Relaxed structures: Re2B

In Re2B, one Re atom in 16 was replaced by Cr or Fe. All runs used one cell of 24 atoms, in which the atoms and the lattice relaxed.

Re2B (I4/mcm), relaxed in LDA (VASP):
{"group": "I4/mcm", "cell": {"a": 5.473, "c": 4.547}, "sites": [["B", "4a", 0, 0, 0.25], ["Re", "8h", 0.1646, 0.3354, 0]]}

Cr substituting for Re in Re2B (I4/mcm), 1 in 16, relaxed in LDA (VASP):
{"group": "Imm2", "cell": {"a": 7.725, "b": 9.048, "c": 7.699}, "sites": [["B", "8e", 0.2447, 0.1145, 0.2526], ["B", "8e", 0.2496, 0.1232, 0.749], ["Cr", "2a", 0, 0, 0.3382], ["Re", "2a", 0, 0, 0.6558], ["Re", "2b", 0, 0.5, 0.3345], ["Re", "2b", 0, 0.5, 0.6649], ["Re", "4c", 0.163, 0, 0.0003], ["Re", "4c", 0.1643, 0.5, 0.0004], ["Re", "4d", 0, 0.2438, 0.1684], ["Re", "4d", 0, 0.2491, 0.8336], ["Re", "8e", 0.1652, 0.2497, 0.4988]]}

Fe substituting for Re in Re2B (I4/mcm), 1 in 16, relaxed in LDA (VASP):
{"group": "Imm2", "cell": {"a": 7.706, "b": 9.021, "c": 7.719}, "sites": [["B", "8e", 0.2391, 0.11, 0.2543], ["B", "8e", 0.2485, 0.12, 0.7484], ["Fe", "2a", 0, 0, 0.3425], ["Re", "2a", 0, 0, 0.6547], ["Re", "2b", 0, 0.5, 0.3358], ["Re", "2b", 0, 0.5, 0.6649], ["Re", "4c", 0.1622, 0.5, 0.0004], ["Re", "4c", 0.1643, 0, 0.0003], ["Re", "4d", 0, 0.2439, 0.1678], ["Re", "4d", 0, 0.2491, 0.8325], ["Re", "8e", 0.1655, 0.2495, 0.4974]]}
